Relaxed structures: GaAsO4

In GaAsO4, a fraction x of the Ga atoms was replaced by In. Every composition used one cell of 12 atoms with 2 of these sites, and the atoms and the lattice relaxed.

GaAsO4 (C2221), relaxed in r2SCAN+D3(BJ)-ATM (our DFT code):
{"group": "C222_1", "cell": {"a": 6.959, "b": 7.003, "c": 7.074}, "sites": [["As", "4b", 0, 0.3336, 0.75], ["Ga", "4a", 0.1709, 0, 0.5], ["O", "8c", 0.017, 0.2063, 0.5488], ["O", "8c", 0.1955, 0.4721, 0.7788]]}

GaAsO4 (C2221), relaxed in LDA (CP2K):
{"group": "C222_1", "cell": {"a": 6.752, "b": 6.82, "c": 7.081}, "sites": [["As", "4b", 0, 0.3406, 0.75], ["Ga", "4a", 0.1655, 0, 0.5], ["O", "8c", 0.0064, 0.214, 0.5443], ["O", "8c", 0.2046, 0.4823, 0.7732]]}

InGaAs2O8 (C2), relaxed in r2SCAN+D3(BJ)-ATM (our DFT code):
{"group": "C2", "cell": {"a": 6.855, "b": 6.905, "c": 7.469, "beta": 90.69}, "sites": [["As", "4c", 0.152, 0.4989, 0.7647], ["Ga", "2a", 0, 0.8355, 0], ["In", "2b", 0, 0.1754, 0.5], ["O", "4c", 0.0086, 0.3016, 0.7479], ["O", "4c", 0.0191, 0.703, 0.7879], ["O", "4c", 0.2106, 0.9912, 0.0469], ["O", "4c", 0.2328, 0.9999, 0.4346]]}

InGaAs2O8 (C2), relaxed in LDA (CP2K):
{"group": "C2", "cell": {"a": 6.518, "b": 6.637, "c": 7.589, "beta": 90.49}, "sites": [["As", "4c", 0.1409, 0.498, 0.7654], ["Ga", "2a", 0, 0.8395, 0], ["In", "2b", 0, 0.1781, 0.5], ["O", "4c", 0.0047, 0.7151, 0.7832], ["O", "4c", 0.0084, 0.2895, 0.248], ["O", "4c", 0.2251, 0.0003, 0.0418], ["O", "4c", 0.2445, 0.9883, 0.4363]]}

InAsO4 (C2221), relaxed in r2SCAN (our DFT code):
{"group": "C222_1", "cell": {"a": 6.028, "b": 7.405, "c": 7.955}, "sites": [["As", "4a", 0.1171, 0.5, 0.5], ["In", "4b", 0, 0.19, 0.25], ["O", "8c", 0.0372, 0.3107, 0.0181], ["O", "8c", 0.239, 0.0001, 0.8168]]}

InAsO4 (C2221), relaxed in r2SCAN+D3(BJ)-ATM (our DFT code):
{"group": "C222_1", "cell": {"a": 5.761, "b": 7.471, "c": 7.889}, "sites": [["As", "4a", 0.1035, 0.5, 0.5], ["In", "4b", 0, 0.1926, 0.25], ["O", "8c", 0.0577, 0.3123, 0.0169], ["O", "8c", 0.2434, 0.0022, 0.8165]]}
